Orthorhombic SnAl2 from first principles

SnAl2 was built from GaAl2 (Immm; itself made from Al by substitution) by replacing Ga by Sn.

VASP relaxed the cell in PBE, with PBE PAW potentials (Al, Sn_d), a 450 eV cutoff, Gaussian smearing of 0.1 eV. A copy was also relaxed with the machine-learned potential PET-MAD-S 1.6.

Computing times, on virtual CPUs of a shared server
Method | k-points | One run
PBE (VASP) | 13×13×13 | 3.1 min on 1 CPU
PET-MAD-S 1.6 | n/a | under 1 s on 1 CPU
One run is the wall time to compute the 3-atom cell from scratch, at fixed geometry with those k-points, plus any analysis of its bands, orbitals and charges, which differs between methods.

The cell's proportions changed by 24% as it relaxed. The density of states is a broadened average over interpolated bands, and can be 20% or more from the value at the Fermi level itself. The Fermi velocity is from interpolated bands, which at times puts it 10 to 20% too low.

Property | Method and value
Formation energy (eV/atom) | PBE gives 0.155, PET-MAD-S 1.6 gives 0.220
Volume per atom (Å³) | PBE gives 20.80, PET-MAD-S 1.6 gives 19.74
Bulk modulus (GPa) | PET-MAD-S 1.6 gives 63
Density of states at E_F (states/eV per atom) | PBE gives 0.45
Mean Fermi velocity (10⁵ m/s) | PBE gives 13.9

It has no band gap in PBE, and the states at the Fermi level are mainly Sn p, Al p and Al s.

At 0 K, PET-MAD-S 1.6 finds it unstable, with imaginary vibration in a supercell of 48 atoms (down to 50i cm⁻¹). In PBE it is unstable against its elements.

The crystal is orthorhombic (Immm). Its primitive cell in fractional coordinates:
a, b, c = 3.075, 3.963, 5.7 Å; α, β, γ = 110.34°, 105.65°, 90°
Al 0.1855 0.1855 0.3711
Al 0.8145 0.8145 0.6289
Sn 0.5 0.5 0